Relaxed structures from a DFT study of Si on O's site in CeO2 (Fm-3m)

They can include metastable forms and reference structures, such as a clean host or a free molecule. Learned potentials proposed many of the starting structures, and made any amorphous part.

A periodic cell (Ce20O39Si, charge -2), relaxed in r2SCAN:
60
Lattice="-2.7188 5.4377 8.1565 8.1565 5.4377 2.7188 -8.1565 5.4377 -2.7188" pbc="T T T"
Si -6.792 6.8 -1.365
O -4.027 4.028 -1.33
Ce -2.666 2.668 -0.003
Ce 0.017 5.433 0.01
Ce -2.775 8.106 -0.004
Ce -5.313 5.287 0.122
O -4.114 9.492 1.344
O -1.412 9.464 1.325
O -4.031 4.025 1.403
O -1.387 4.116 1.378
O 1.358 4.144 1.357
O -6.807 6.823 1.406
O -4.06 6.768 1.409
O -1.36 6.789 1.358
O 1.359 6.801 1.355
O 1.358 9.457 1.358
Ce 2.703 5.434 2.702
Ce -2.71 5.477 2.749
Ce -5.468 8.184 2.718
Ce 0.014 8.166 2.699
Ce -2.722 10.857 2.688
Ce -0.125 2.872 2.842
O -9.54 9.483 4.05
O -1.347 9.545 4.038
O -1.405 4.138 4.122
O 1.328 4.135 4.125
O -4.078 6.812 4.074
O -1.357 6.829 4.067
O 1.362 6.809 4.075
O 4.071 6.771 4.073
O 6.746 6.775 4.065
O -6.812 9.545 4.109
O -4.078 9.518 4.074
O 1.38 9.482 4.105
O -4.081 12.226 4.075
O -1.411 12.269 4.092
Ce 2.753 8.119 5.425
Ce -2.689 8.184 5.432
Ce -0.002 10.935 5.377
Ce -2.749 13.559 5.438
Ce -0.001 5.49 5.487
Ce -5.436 10.853 5.462
O -4.096 6.77 6.744
O -1.352 6.824 6.74
O -1.326 9.574 6.741
O 1.403 9.576 6.747
O 1.408 6.833 6.775
O -4.043 9.493 6.807
O 4.076 9.52 6.795
O -6.743 12.212 6.803
O -4.069 12.21 6.794
O -1.362 12.25 6.794
O 1.358 12.265 6.802
Ce 0.12 8.31 8.03
Ce 2.712 10.92 8.124
Ce -0.012 13.606 8.169
O 4.032 9.461 9.468
O 1.386 9.555 9.49
O 1.358 12.228 9.509
Ce 5.311 10.728 10.752

A periodic cell (Ce20O39Si, charge +2), relaxed in r2SCAN:
60
Lattice="-2.7188 5.4377 8.1565 8.1565 5.4377 2.7188 -8.1565 5.4377 -2.7188" pbc="T T T"
Si -7.069 6.535 -1.683
O -4.1 4.067 -1.311
O -4.167 6.823 -1.326
Ce -2.702 2.753 -0.051
Ce -0.002 5.445 0.013
Ce -2.819 8.037 0.031
Ce -5.278 5.401 0.198
O -0.573 1.3 1.242
O -6.786 6.837 1.294
O 1.337 7.049 1.346
O -1.418 9.405 1.269
O 1.304 10.299 1.272
O -4.027 4.043 1.381
O -1.361 4.028 1.396
O 1.386 4.183 1.385
O 4.075 4.172 1.371
O -4.047 6.772 1.438
O -4.103 9.49 1.367
O -1.353 6.733 1.477
Ce 2.772 5.507 2.714
Ce -5.434 8.198 2.723
Ce -2.737 10.799 2.722
Ce -2.687 5.415 2.791
Ce -0.042 8.111 2.805
Ce 0.022 2.942 2.874
O 4.3 6.778 4.04
O -9.611 9.399 4.039
O -1.377 9.524 4.035
O 1.382 9.487 4.02
O -1.39 12.255 3.97
O -1.329 4.121 4.139
O -4.081 6.83 4.073
O 1.417 6.795 4.09
O -4.082 9.525 4.094
O -6.82 9.56 4.137
O -4.113 12.18 4.06
O 1.371 4.173 4.168
O -1.329 6.828 4.327
Ce -2.739 13.451 5.339
Ce 2.758 8.144 5.422
Ce -2.767 8.222 5.447
Ce -0.018 10.901 5.361
Ce 0.051 5.46 5.534
Ce -5.477 10.889 5.476
O -4.132 6.707 6.726
O 4.111 9.503 6.727
O 1.395 9.599 6.719
O -1.372 12.159 6.737
O 1.332 12.296 6.729
O 1.337 6.883 6.799
O -4.082 9.477 6.814
O -1.326 9.47 6.757
O -4.112 12.134 6.855
O -1.411 6.719 7.526
Ce 2.659 10.945 8.022
Ce 0.171 8.398 8.133
Ce 0.014 13.581 8.107
O 3.843 9.249 9.269
O 1.34 12.275 9.449
Ce 5.036 10.435 10.463

A periodic cell (Ce20O39Si, charge +4), relaxed in r2SCAN:
60
Lattice="-2.7188 5.4377 8.1565 8.1565 5.4377 2.7188 -8.1565 5.4377 -2.7188" pbc="T T T"
O -4.129 6.767 -1.372
Si -7.143 7.072 -1.075
Ce -2.637 2.7 -0.057
Ce -5.276 5.219 -0.021
Ce -0.046 5.433 -0.015
Ce -2.794 8.135 0.019
O -6.914 6.862 0.566
O -4.013 4.034 1.329
O 4.022 4.119 1.347
O 1.387 9.4 1.333
O -1.405 9.559 1.334
O -0.637 1.444 1.413
O 1.256 3.277 1.416
O 1.35 6.532 1.377
O -4.184 6.794 1.396
O -1.403 6.865 1.364
O -4.12 9.519 1.383
O -1.405 4.187 1.46
Ce -2.82 5.588 2.737
Ce 0.022 8.151 2.722
Ce -5.419 8.252 2.741
Ce 2.81 5.476 2.763
Ce -2.697 10.827 2.767
Ce -0.413 3.163 3.132
O 4.343 6.766 4.039
O 1.268 4.183 4.142
O -4.097 6.859 4.113
O -1.297 6.909 4.108
O 1.497 6.855 4.056
O -9.492 9.414 4.078
O -6.782 9.544 4.105
O -4.046 9.514 4.08
O -1.338 9.569 4.073
O 1.396 9.564 4.083
O -4.075 12.206 4.073
O -1.424 12.335 4.139
O -1.605 4.354 4.313
Ce 2.797 8.181 5.406
Ce -5.417 10.842 5.429
Ce -0.045 10.845 5.413
Ce 0.042 5.567 5.536
Ce -2.679 8.154 5.473
Ce -2.856 13.516 5.504
O 1.327 12.272 6.56
O 1.387 9.567 6.748
O -4.086 6.724 6.816
O 1.442 6.827 6.763
O -6.7 9.431 6.774
O -4.021 9.463 6.829
O -1.303 9.531 6.803
O 4.016 9.534 6.768
O -4.14 12.167 6.836
O -1.419 12.185 6.826
O -1.332 6.777 6.865
Ce 0.2 8.203 7.997
Ce -2.743 16.075 7.985
Ce 2.704 10.895 8.117
Ce 0.002 13.525 8.104
O 4.001 9.432 9.479
O 1.36 12.236 9.454

A periodic cell (Ce20O39Si, charge +3, atomic moments summing to 0.9 μB), relaxed in r2SCAN:
60
Lattice="-2.7188 5.4377 8.1565 8.1565 5.4377 2.7188 -8.1565 5.4377 -2.7188" pbc="T T T"
O -4.077 4.119 -1.352
O -4.169 6.862 -1.368
Ce -2.693 2.76 -0.045
Ce -5.449 5.412 0.009
Ce -0.007 5.423 0.005
Ce -2.815 8.068 0.055
Si 0.851 1.904 0.791
O -0.741 1.55 1.122
O 1.188 3.493 1.14
O -4.096 4.083 1.297
O -4.109 6.754 1.345
O -6.838 6.859 1.301
O -1.445 9.516 1.334
O 1.29 9.498 1.32
O 1.377 6.594 1.36
O -1.37 6.83 1.405
O -4.128 9.475 1.403
O -1.399 4.128 1.476
Ce -2.724 5.457 2.733
Ce -5.464 8.147 2.723
Ce 2.803 5.5 2.76
Ce 0.028 8.123 2.759
Ce -2.777 10.783 2.792
Ce -0.136 2.902 3.087
O -4.062 6.842 4.049
O -1.379 9.505 4.048
O 1.35 9.555 4.039
O -1.451 12.242 4.046
O 1.343 4.193 4.098
O 1.47 6.848 4.059
O 4.297 6.769 4.063
O -9.555 9.506 4.061
O -6.82 9.532 4.089
O -4.086 9.49 4.127
O -4.118 12.198 4.082
O -1.411 4.157 4.215
O -1.293 6.824 4.25
Ce -2.698 8.169 5.44
Ce 2.802 8.186 5.358
Ce -0.014 10.893 5.397
Ce -2.8 13.503 5.412
Ce 0.058 5.472 5.484
Ce -5.476 10.848 5.453
O -4.055 6.64 6.738
O 1.376 6.845 6.743
O -1.232 9.537 6.732
O 4.119 9.507 6.748
O 1.52 9.636 6.693
O -4.02 9.444 6.816
O -4.146 12.126 6.839
O -1.424 12.231 6.769
O 1.335 12.269 6.784
O -1.486 6.93 7.372
Ce 0.411 8.368 7.995
Ce -2.897 15.858 8.007
Ce 2.769 10.978 8.114
Ce -0.013 13.563 8.159
O 3.974 9.343 9.457
O 1.34 9.62 9.507
O 1.373 12.318 9.504

A periodic cell (Ce20O39Si, charge +3, atomic moments summing to 0.9 μB), relaxed in r2SCAN:
60
Lattice="-2.7188 5.4377 8.1565 8.1565 5.4377 2.7188 -8.1565 5.4377 -2.7188" pbc="T T T"
O -4.163 6.844 -1.384
Ce -2.692 2.765 -0.042
Ce -5.454 5.399 -0.003
Ce -2.813 8.063 0.053
Si 0.814 1.884 0.767
O -0.772 1.567 1.115
O 1.153 3.467 1.12
O -4.093 4.079 1.301
O -6.846 6.852 1.304
O 1.312 9.439 1.343
O 4.055 4.186 1.354
O 1.369 6.595 1.358
O -4.12 6.761 1.351
O -1.368 6.83 1.417
O -4.124 9.479 1.394
O -1.456 9.499 1.354
O -1.407 4.146 1.469
Ce -2.732 5.461 2.733
Ce -5.455 8.159 2.724
Ce 2.82 5.516 2.773
Ce 0.018 8.12 2.77
Ce -2.777 10.78 2.787
Ce -0.151 2.891 3.09
O -4.056 6.84 4.048
O 1.345 9.537 4.045
O -1.443 12.236 4.037
O 1.335 4.183 4.074
O 4.31 6.785 4.071
O 1.477 6.858 4.062
O -9.543 9.49 4.062
O -6.807 9.532 4.088
O -4.081 9.504 4.121
O -1.376 9.51 4.052
O -4.116 12.196 4.084
O -1.417 4.144 4.206
O -1.304 6.833 4.262
Ce -2.708 8.186 5.444
Ce 2.823 8.187 5.36
Ce -0.01 10.894 5.397
Ce -2.808 13.5 5.427
Ce 0.061 5.47 5.494
Ce -5.46 10.845 5.45
O -4.07 6.675 6.727
O 1.391 6.853 6.748
O -1.221 9.559 6.729
O 1.518 9.625 6.691
O -6.781 9.548 6.791
O -4.018 9.451 6.833
O 4.125 9.51 6.757
O -4.146 12.134 6.843
O -1.415 12.234 6.779
O 1.344 12.27 6.771
O -1.507 6.962 7.354
Ce 0.421 8.357 7.998
Ce -2.88 15.862 8.027
Ce -2.738 10.877 8.147
Ce 2.77 10.982 8.114
Ce 0.005 13.558 8.149
O 3.959 9.34 9.455
O 1.385 12.315 9.514

A periodic cell (Ce20O39Si, charge +6), relaxed in r2SCAN:
60
Lattice="-2.7188 5.4377 8.1565 8.1565 5.4377 2.7188 -8.1565 5.4377 -2.7188" pbc="T T T"
O -4.69 7.051 -1.087
Ce -2.634 2.662 -0.059
Si -5.572 8.03 -0.103
Ce -2.587 8.141 0.003
Ce -5.318 5.076 0.102
O -6.565 7.052 0.77
O -4.625 8.985 0.843
O -1.31 4.163 1.308
O 1.327 6.689 1.334
O -1.338 6.869 1.338
O -3.996 3.85 1.377
O -4.053 6.587 1.44
O -1.51 9.537 1.375
O 1.33 9.56 1.359
O 1.624 3.493 1.625
Ce -2.762 5.481 2.749
Ce 2.711 5.628 2.68
Ce -0.02 8.16 2.747
Ce -0.313 2.898 2.825
Ce -2.604 10.939 2.787
Ce -5.476 8.125 2.882
O -4.066 9.515 3.902
O -1.513 4.15 4.131
O 4.183 6.562 4.05
O -4.117 6.833 4.136
O -1.347 6.844 4.112
O 6.983 6.832 4.091
O 1.418 6.881 4.057
O -9.515 9.515 4.084
O -6.783 9.469 4.125
O -1.347 9.54 4.114
O 1.355 9.569 4.087
O -4.002 12.212 4.075
O -1.302 12.272 4.133
O 1.151 4.169 4.154
Ce -5.375 10.779 5.337
Ce -2.705 8.126 5.437
Ce -0.069 10.857 5.45
Ce -0.008 5.443 5.456
Ce 2.791 8.097 5.459
Ce -2.776 13.615 5.46
O -4.04 9.473 6.698
O 1.373 9.529 6.66
O 1.271 12.227 6.667
O -4.069 6.743 6.808
O 1.444 6.765 6.836
O 4.019 9.502 6.817
O -6.722 9.571 6.788
O -1.355 9.579 6.839
O -4.266 12.184 6.781
O -1.477 12.255 6.806
O -1.349 6.811 6.929
Ce 0.122 8.258 7.848
Ce -2.808 10.934 8.081
Ce 2.7 10.864 8.137
Ce -0.054 13.598 8.126
O 1.424 9.593 9.338
O 1.328 12.328 9.486
O 4.109 9.47 9.558
Ce 5.383 10.804 10.809

A periodic cell (Ce20O39Si, charge +5, atomic moments summing to 0.7 μB), relaxed in r2SCAN:
60
Lattice="-2.7188 5.4377 8.1565 8.1565 5.4377 2.7188 -8.1565 5.4377 -2.7188" pbc="T T T"
O -4.228 6.765 -1.378
Ce -2.63 2.693 -0.058
Ce -5.259 5.198 0.002
Ce -0.052 5.451 -0.006
Ce -2.815 8.125 0.028
O -6.894 6.82 0.444
O -0.626 1.433 1.339
O -3.989 4.025 1.338
O 4.023 4.131 1.347
O -1.419 9.543 1.324
O 1.38 9.462 1.329
O 1.268 3.27 1.351
O 1.35 6.566 1.375
O -4.188 6.785 1.402
O -1.411 6.864 1.395
O -4.125 9.514 1.388
O -1.38 4.181 1.474
Si 0.982 1.673 1.571
Ce -2.813 5.586 2.749
Ce 0.025 8.148 2.733
Ce 2.813 5.496 2.761
Ce -5.409 8.256 2.763
Ce -2.704 10.815 2.771
Ce -0.401 3.173 3.152
O 4.346 6.761 4.039
O 1.272 4.169 4.149
O 1.502 6.849 4.061
O -4.09 6.863 4.114
O -9.508 9.4 4.073
O -4.051 9.514 4.1
O -6.79 9.561 4.118
O -1.336 9.567 4.066
O 1.405 9.552 4.076
O -4.07 12.194 4.081
O -1.408 12.333 4.12
O -1.283 6.915 4.184
O -1.591 4.357 4.321
Ce 2.817 8.178 5.401
Ce -5.433 10.838 5.441
Ce -0.049 10.851 5.41
Ce -2.679 8.158 5.492
Ce -2.862 13.505 5.492
Ce 0.045 5.559 5.562
O 1.315 12.291 6.556
O 1.41 9.596 6.726
O -4.081 6.711 6.796
O 1.456 6.843 6.757
O -6.698 9.43 6.786
O -4.011 9.462 6.84
O -1.288 9.532 6.784
O 4.031 9.53 6.769
O -4.181 12.162 6.845
O -1.443 12.182 6.819
O -1.31 6.758 7.028
Ce 0.243 8.252 7.976
Ce -2.784 16.023 7.961
Ce 2.711 10.906 8.11
Ce -0.008 13.532 8.106
O 1.362 12.246 9.449
O 3.976 9.407 9.466

A periodic cell (Ce39O77Si, charge +4), relaxed in r2SCAN:
117
Lattice="-8.1565 5.4377 8.1565 -8.1565 -8.1565 5.4377 8.1565 5.4377 8.1565" pbc="T T T"
O -1.384 -1.319 1.32
Ce -2.73 -0.056 2.768
O 1.29 1.426 3.272
O -4.003 -4.078 4.009
O -4.056 -1.382 4.076
O -1.343 -1.324 4.069
O -4.114 1.307 4.105
O -1.433 1.458 4.159
Ce -5.227 -5.456 5.218
Ce -2.704 -2.732 5.446
Ce -5.445 -0.067 5.426
Ce -0.048 -0.056 5.464
Ce 2.773 2.767 5.451
Ce -2.846 2.689 5.561
O 1.339 1.38 6.542
O -4.114 -4.076 6.748
O -6.789 3.934 6.726
O -6.876 -4.869 6.834
O -6.812 -1.657 6.807
O -4.085 -1.378 6.818
O -1.364 -1.374 6.78
O -6.803 1.199 6.783
O -4.109 1.323 6.824
O -1.381 1.327 6.84
O -4.1 4.056 6.818
O 1.403 4.108 6.829
O 4.088 4.08 6.78
O -8.743 -6.734 6.856
O -1.336 4.068 6.87
Si -7.091 -6.519 7.06
Ce -8.159 -0.028 8.149
Ce 0.002 2.723 8.142
Ce -5.382 -2.717 8.202
Ce -2.705 -0.03 8.177
Ce -5.442 2.641 8.161
Ce -2.669 5.407 8.151
Ce 2.76 5.438 8.167
Ce -8.568 -5.027 8.568
O 1.367 1.345 9.428
O -4.108 -4.11 9.496
O -4.064 -1.41 9.518
O -1.344 -1.388 9.53
O -9.495 -1.279 9.495
O -6.757 -1.331 9.534
O -4.059 1.304 9.523
O -1.328 1.32 9.546
O -9.491 1.401 9.498
O -6.791 1.374 9.514
O -3.999 3.981 9.5
O -6.759 4.089 9.485
O -1.321 4.053 9.528
O 1.378 4.067 9.514
O 4.077 4.086 9.53
O -6.891 -4.01 9.586
O -9.758 -3.835 9.757
Ce -10.812 0.03 10.816
Ce 2.718 2.72 10.833
Ce -2.709 -2.731 10.86
Ce -5.417 0.009 10.883
Ce 0.034 -0.047 10.866
Ce -8.132 2.731 10.861
Ce -2.653 2.654 10.858
Ce -5.231 5.23 10.878
Ce 0.025 5.411 10.853
Ce -8.12 -2.591 10.999
O -12.147 -1.393 12.142
O -4.065 -1.357 12.247
O -9.475 -1.325 12.247
O -4.03 1.323 12.24
O 1.414 1.346 12.211
O -9.47 1.395 12.221
O -6.769 1.394 12.225
O -4.005 4.002 12.23
O -1.313 4.02 12.234
O 1.366 4.05 12.236
O -4.117 6.751 12.248
O -1.38 6.751 12.201
O 1.351 6.759 12.222
O -1.369 -1.425 12.258
O -6.769 -1.32 12.27
O -1.314 1.303 12.267
O -6.756 4.124 12.265
Ce -2.725 0.025 13.546
Ce -0.035 2.709 13.537
Ce -0.008 8.066 13.524
Ce -8.138 0.03 13.612
Ce -5.458 2.699 13.6
Ce -2.702 5.441 13.592
O -12.231 -1.413 14.906
O -9.486 -1.375 14.944
O -9.544 1.34 14.94
O -6.816 1.359 14.949
O -4.116 1.376 14.932
O -4.126 4.118 14.925
O -1.384 4.086 14.921
O -4.098 6.832 14.947
O -1.367 6.765 14.937
O -1.367 9.436 14.878
O -6.695 -1.366 14.957
O -3.817 -1.353 14.975
O -6.839 4.089 14.968
O -1.439 1.421 15.051
Ce -0.007 10.647 16.108
Ce -10.879 -0.033 16.283
Ce -5.427 -0.009 16.32
Ce -8.164 2.686 16.322
Ce -2.843 2.836 16.286
Ce -5.46 5.452 16.277
Ce -2.726 8.13 16.308
O -9.55 1.314 17.634
O -6.829 1.328 17.641
O -4.101 4.101 17.62
O -4.074 6.8 17.64
O -4.159 1.337 17.664
O -6.794 4.061 17.682
Ce -5.442 2.679 18.986
O -6.757 4.004 20.401

A periodic cell (Ce39O77Si, charge +6), relaxed in r2SCAN:
117
Lattice="-8.1565 5.4377 8.1565 -8.1565 -8.1565 5.4377 8.1565 5.4377 8.1565" pbc="T T T"
O -1.372 -1.381 1.343
Ce -2.734 -0.027 2.695
O 1.605 1.613 3.463
O -4.034 -4.044 3.893
O -4.095 -1.354 4.019
O -1.375 -1.376 4.069
O -4.06 1.338 4.064
O -1.335 1.344 4.14
Ce -5.314 -5.332 5.071
Ce -2.726 -2.734 5.394
Ce -5.449 -0.01 5.374
Ce -0.105 -0.11 5.518
Ce -2.805 2.676 5.472
Ce 2.686 2.688 5.609
O -4.015 -4.028 6.571
O 1.304 1.312 6.636
O 4.077 4.075 6.606
O -6.848 -1.527 6.736
O -9.396 -6.796 6.814
O -1.402 -1.406 6.802
O -4.129 -1.316 6.792
O -6.82 1.283 6.777
O -1.409 1.295 6.83
O -4.122 1.36 6.795
O -6.821 4.017 6.802
O -1.37 4.03 6.783
O 1.375 4.038 6.827
O -4.098 4.056 6.804
O -6.552 -4.697 7.027
Si -5.566 -5.568 8.015
Ce -5.475 -2.533 8.114
Ce -8.187 0.015 8.127
Ce -5.461 2.677 8.135
Ce -0.024 2.688 8.144
Ce -2.653 5.325 8.058
Ce -2.733 -0.02 8.155
Ce -8.516 -5.317 8.274
O -4.621 -4.617 8.964
O 4.077 4.083 9.422
O -9.716 -4.044 9.548
O -7.015 -3.99 9.547
O -4.077 -1.535 9.506
O -1.348 -1.359 9.536
O -9.51 -1.347 9.458
O -6.77 -1.267 9.453
O -4.086 1.293 9.506
O -1.357 1.32 9.52
O 1.351 1.346 9.457
O -9.51 1.359 9.487
O -6.808 1.442 9.51
O -1.336 4.026 9.465
O -4.027 4.062 9.517
O 1.364 4.078 9.486
O -6.79 4.218 9.538
Ce -10.819 -0.011 10.796
Ce -2.685 2.63 10.847
Ce 2.717 2.77 10.772
Ce 0.013 5.407 10.832
Ce -8.164 -2.699 10.861
Ce -2.658 -2.646 10.937
Ce -5.444 0.011 10.89
Ce -0.002 -0.013 10.86
Ce -8.18 2.704 10.87
Ce -5.317 5.08 11.004
O -9.482 -1.403 12.192
O -6.772 -1.361 12.201
O -4.051 -1.369 12.241
O -1.35 -1.374 12.241
O -9.499 1.334 12.211
O -4.079 1.281 12.243
O -1.36 1.337 12.22
O -6.799 1.361 12.229
O 1.361 1.406 12.219
O -1.365 4.06 12.182
O 1.33 4.093 12.184
O -1.298 6.804 12.174
O 1.381 6.785 12.215
O -12.168 -1.38 12.261
O -4.041 3.891 12.281
O -6.806 4.101 12.316
O -4.015 6.581 12.28
Ce -8.147 -0.009 13.55
Ce -0.093 2.783 13.482
Ce -5.445 -2.697 13.569
Ce -2.738 -0.005 13.587
Ce -2.726 5.424 13.598
Ce -0.004 8.112 13.583
Ce -5.456 2.64 13.664
O -9.671 -1.416 14.894
O -6.841 -1.375 14.918
O -4.054 -1.369 14.948
O -1.335 1.422 14.944
O -1.395 4.105 14.899
O -1.386 6.812 14.928
O -9.458 1.3 14.964
O -6.784 1.329 14.961
O -4.063 1.343 14.967
O -6.861 4.038 15.023
O -4.133 4.081 14.977
O -4.136 6.814 14.976
O -1.354 9.526 14.954
O -12.847 -1.122 15.193
Ce -10.693 -0.037 16.269
Ce -5.457 -0.021 16.315
Ce -8.167 2.697 16.335
Ce -2.801 2.769 16.308
Ce -5.454 5.403 16.331
Ce -2.73 8.127 16.292
Ce -0.065 10.777 16.257
O -4.074 6.786 17.606
O -9.711 1.348 17.672
O -6.904 1.342 17.682
O -4.201 1.346 17.689
O -4.095 4.066 17.693
O -6.8 4.058 17.752
Ce -5.467 2.668 19.032
O -6.784 4.061 20.538

A periodic cell (Ce20O39Si, charge +6), relaxed in HSE06:
60
Lattice="-2.7188 5.4377 8.1565 8.1565 5.4377 2.7188 -8.1565 5.4377 -2.7188" pbc="T T T"
O -4.687 7.065 -1.075
Ce -2.629 2.661 -0.067
Si -5.563 8.042 -0.093
Ce -2.571 8.145 0.016
Ce -5.315 5.075 0.108
O -6.556 7.071 0.774
O -4.618 8.986 0.855
O -1.304 4.175 1.309
O 1.334 6.669 1.336
O -1.331 6.893 1.33
O -4.015 3.834 1.366
O -1.519 9.55 1.369
O 1.329 9.541 1.351
O -4.043 6.566 1.454
O 1.634 3.494 1.633
Ce -2.774 5.485 2.747
Ce 2.723 5.648 2.681
Ce -0.313 2.906 2.818
Ce -0.022 8.163 2.761
Ce -2.593 10.952 2.788
Ce -5.473 8.113 2.901
O -4.078 9.524 3.894
O 4.189 6.541 4.046
O 1.436 6.908 4.042
O -1.526 4.127 4.112
O -4.117 6.845 4.143
O -1.345 6.833 4.113
O 6.988 6.843 4.09
O -6.769 9.443 4.131
O -9.507 9.525 4.074
O -1.351 9.532 4.122
O 1.354 9.598 4.077
O -3.995 12.225 4.073
O -1.294 12.262 4.119
O 1.131 4.193 4.158
Ce -5.364 10.759 5.325
Ce -0.004 5.431 5.446
Ce -2.703 8.115 5.442
Ce 2.791 8.096 5.464
Ce -0.085 10.842 5.462
Ce -2.773 13.617 5.451
O -4.037 9.456 6.687
O 1.355 9.493 6.659
O 1.274 12.207 6.654
O -4.083 6.725 6.815
O 1.44 6.751 6.84
O 4.006 9.513 6.819
O -6.723 9.595 6.8
O -4.28 12.175 6.793
O -1.496 12.265 6.808
O -1.363 6.821 6.933
O -1.342 9.584 6.851
Ce 0.122 8.245 7.849
Ce 2.69 10.851 8.14
Ce -2.822 10.951 8.071
Ce -0.061 13.601 8.116
O 1.434 9.61 9.327
O 1.317 12.35 9.491
O 4.127 9.456 9.567
Ce 5.378 10.799 10.794

A periodic cell (Ce20O39Si, charge +4), relaxed in HSE06:
60
Lattice="-2.7188 5.4377 8.1565 8.1565 5.4377 2.7188 -8.1565 5.4377 -2.7188" pbc="T T T"
O -4.107 6.775 -1.361
Si -7.119 7.025 -1.101
Ce -2.65 2.715 -0.08
Ce -5.277 5.216 -0.008
Ce -2.798 8.135 0.027
O -6.903 6.842 0.548
O -4.032 4.04 1.332
O 1.386 9.354 1.346
O -1.416 9.566 1.334
O -0.623 1.425 1.398
O 1.268 3.234 1.393
O 4.026 4.129 1.355
O 1.336 6.482 1.389
O -4.171 6.795 1.415
O -1.416 6.879 1.358
O -4.127 9.522 1.392
O -1.4 4.19 1.459
Ce -2.813 5.59 2.737
Ce 0.017 8.15 2.725
Ce 2.822 5.502 2.769
Ce -5.409 8.257 2.765
Ce -2.702 10.823 2.773
Ce -0.386 3.147 3.102
O 4.358 6.765 4.024
O 1.258 4.181 4.148
O -4.085 6.858 4.122
O -1.29 6.914 4.1
O 1.511 6.871 4.064
O -9.501 9.433 4.087
O -6.776 9.544 4.117
O -4.052 9.525 4.078
O -1.345 9.574 4.08
O 1.387 9.569 4.103
O -4.084 12.216 4.078
O -1.425 12.344 4.139
O -1.578 4.328 4.28
Ce 2.787 8.195 5.417
Ce -0.059 10.837 5.432
Ce -5.426 10.856 5.437
Ce 0.037 5.557 5.529
Ce -2.674 8.147 5.478
Ce -2.845 13.521 5.489
O 1.323 12.274 6.553
O -4.097 6.726 6.823
O -1.332 6.78 6.831
O 1.422 6.822 6.769
O -6.703 9.45 6.788
O -4.024 9.466 6.821
O -1.305 9.538 6.799
O 4.007 9.544 6.766
O 1.38 9.558 6.769
O -4.122 12.174 6.823
O -1.419 12.204 6.836
Ce 0.2 8.196 8.009
Ce -2.751 16.063 7.981
Ce -2.778 10.898 8.134
Ce 2.707 10.897 8.12
Ce -0.006 13.537 8.097
O 1.352 12.252 9.438
O 4.007 9.43 9.474

A periodic cell (Ce20O39Si, charge +3, net moment 1 μB), relaxed in HSE06:
60
Lattice="-2.7188 5.4377 8.1565 8.1565 5.4377 2.7188 -8.1565 5.4377 -2.7188" pbc="T T T"
O -4.1 6.78 -1.367
Si -7.105 7.025 -1.097
Ce -2.604 2.686 -0.038
Ce -5.267 5.206 -0.013
Ce -2.797 8.137 0.021
O -6.895 6.845 0.554
O 1.373 9.343 1.346
O -1.427 9.598 1.333
O -0.606 1.443 1.391
O 1.286 3.234 1.401
O -4.058 4.076 1.385
O 4.038 4.114 1.35
O 1.326 6.492 1.389
O -4.167 6.791 1.397
O -1.421 6.911 1.362
O -4.133 9.492 1.372
O -1.349 4.26 1.509
Ce -2.817 5.591 2.739
Ce -5.414 8.241 2.744
Ce 0.008 8.154 2.72
Ce 2.813 5.498 2.762
Ce -2.736 10.814 2.774
Ce -0.381 3.152 3.108
O -4.062 9.516 4.048
O 1.264 4.19 4.136
O 4.236 6.702 4.095
O -4.096 6.862 4.089
O -1.307 6.911 4.103
O 1.466 6.874 4.061
O -9.493 9.435 4.092
O -6.772 9.536 4.089
O -1.357 9.57 4.083
O 1.373 9.563 4.094
O -4.081 12.211 4.106
O -1.428 12.342 4.128
O -1.574 4.325 4.294
Ce 2.79 8.184 5.411
Ce -5.423 10.841 5.444
Ce -0.056 10.83 5.427
Ce 0.041 5.563 5.529
Ce -2.676 8.146 5.477
Ce -2.846 13.517 5.489
O 1.321 12.265 6.524
O -4.016 6.654 6.737
O -6.749 9.484 6.739
O -1.3 6.788 6.836
O 1.435 6.818 6.764
O -3.963 9.521 6.757
O -1.274 9.539 6.805
O 1.394 9.549 6.758
O 4.018 9.529 6.787
O -4.122 12.182 6.836
O -1.416 12.204 6.825
Ce 0.214 8.195 8.01
Ce -2.74 16.066 7.973
Ce -2.77 10.907 8.118
Ce 2.721 10.888 8.117
Ce 0.017 13.538 8.101
O 1.323 12.204 9.39
O 4.016 9.413 9.486

A periodic cell (Ce20O39Si, charge +5, net moment 1 μB), relaxed in HSE06:
60
Lattice="-2.7188 5.4377 8.1565 8.1565 5.4377 2.7188 -8.1565 5.4377 -2.7188" pbc="T T T"
O -4.209 6.767 -1.374
Si -7.174 7.081 -1.15
Ce -2.638 2.704 -0.082
Ce -5.258 5.193 0.014
Ce -0.069 5.472 -0.014
Ce -2.822 8.129 0.041
O -6.889 6.802 0.432
O -0.619 1.416 1.33
O 1.276 3.23 1.335
O -4.005 4.034 1.337
O 1.382 9.422 1.336
O -1.428 9.552 1.32
O 4.025 4.134 1.353
O 1.338 6.523 1.382
O -4.179 6.787 1.413
O -1.419 6.876 1.391
O -4.13 9.52 1.401
O -1.375 4.185 1.482
Ce -2.812 5.59 2.747
Ce 0.023 8.152 2.742
Ce 2.832 5.52 2.769
Ce -5.399 8.266 2.787
Ce -2.71 10.809 2.777
Ce -0.388 3.169 3.135
O 4.361 6.762 4.025
O -4.08 6.862 4.119
O 1.521 6.862 4.059
O -9.518 9.41 4.081
O -4.053 9.519 4.098
O -6.787 9.563 4.13
O -1.342 9.573 4.068
O 1.401 9.56 4.092
O -4.072 12.202 4.084
O -1.404 12.346 4.121
O 1.254 4.165 4.154
O -1.275 6.922 4.176
O -1.572 4.337 4.294
Ce 2.811 8.189 5.409
Ce -5.437 10.849 5.444
Ce -0.067 10.839 5.429
Ce -2.671 8.151 5.499
Ce -2.858 13.5 5.48
Ce 0.044 5.561 5.561
O 1.311 12.294 6.542
O 1.404 9.59 6.749
O -4.089 6.711 6.8
O 1.444 6.844 6.76
O -6.696 9.443 6.8
O -4.014 9.46 6.838
O -1.284 9.535 6.777
O 4.023 9.536 6.765
O -4.17 12.165 6.841
O -1.446 12.191 6.829
O -1.311 6.758 6.979
Ce 0.249 8.247 7.978
Ce -2.793 16.009 7.953
Ce 2.717 10.909 8.113
Ce -0.013 13.536 8.097
O 1.355 12.257 9.437
O 3.986 9.408 9.463
